Computed properties of Hg3Pb2IBr3 (Cm)

Hg3Pb2IBr3 was modelled from Hg3Pb2I4 (C2/m) by replacing 75% of the I by Br in an ordered pattern.

The geometry is from rVV10 (420 eV cutoff) under symmetry constraints. Single-point runs followed with the hybrid HSE06 and the hybrid HSE12s+SOC.

Computing times, on virtual CPUs of a shared Intel Xeon server
Method | k-points | One run
rVV10 | 7×4×7 | 3.3 min on 1 CPU
r2SCAN+rVV10 | 7×4×7 | 1.8 min on 2 CPUs
HSE06 | 4×2×4 | 1.8 min on 2 CPUs
HSE12s+SOC | 4×2×4 | 5.5 min on 8 CPUs
One run is the wall time to compute the 9-atom cell from scratch, at fixed geometry with those k-points, plus any analysis of its bands, orbitals and charges, which differs between methods.

The formation energy's elemental references include the Br2 molecule and the I2 molecule. HSE12s is a refit of the screened hybrid HSE06, with more exact exchange of half the range. The geometry comes from the rVV10 functional, which tends to make lattice constants too large, by up to about 3%.

Property | Method and value
Band gap (eV) | rVV10 gives 0.68, HSE06 gives 1.05, HSE12s+SOC gives 0.55
Formation energy (eV/atom) | rVV10 gives −0.723
Volume per atom (Å³) | rVV10 gives 34.52

In rVV10 the gap is indirect; the valence edge is mainly Hg s; the conduction edge is mainly Pb p and Hg p.

At 0 K, rVV10 finds no imaginary vibration at the zone centre.

The crystal is monoclinic (Cm). Its primitive cell in JSON:
{"lattice_angstrom": [[0.0, 4.5953, 0.0], [-1.0256, 0.0, 8.1312], [8.3457, -2.2977, -0.2527]], "species": ["Br", "Br", "Br", "I", "Hg", "Hg", "Hg", "Pb", "Pb"], "fractional": [[0.1507, 0.4887, 0.3015], [0.8571, 0.5212, 0.7142], [0.3235, 0.8976, 0.647], [0.6677, 0.1072, 0.3354], [0.9897, 0.988, 0.9795], [0.5154, 0.7028, 0.0307], [0.4867, 0.2914, 0.9734], [0.2902, 0.2758, 0.5804], [0.719, 0.7273, 0.438]]}